Relaxed structures: Zr3TiO8

In Zr3TiO8, every Ti atom was replaced by Si, Ge, Nb or Hf. Each began in the structure of Zr3TiO8, and the atoms and the lattice relaxed within its symmetry.

Zr3SiO8 (Pmm2), held on the lattice of Zr3TiO8, relaxed in LDA (VASP):
{"group": "Pmm2", "cell": {"a": 3.514, "b": 7.026, "c": 5.107}, "sites": [["O", "1c", 0.5, 0, 0.2156], ["O", "1c", 0.5, 0, 0.726], ["O", "1d", 0.5, 0.5, 0.1298], ["O", "1d", 0.5, 0.5, 0.6436], ["O", "2g", 0, 0.2425, 0.3082], ["O", "2g", 0, 0.2837, 0.8315], ["Si", "1b", 0, 0.5, 0.9857], ["Zr", "1a", 0, 0, 0.0174], ["Zr", "2h", 0.5, 0.2487, 0.5013]]}
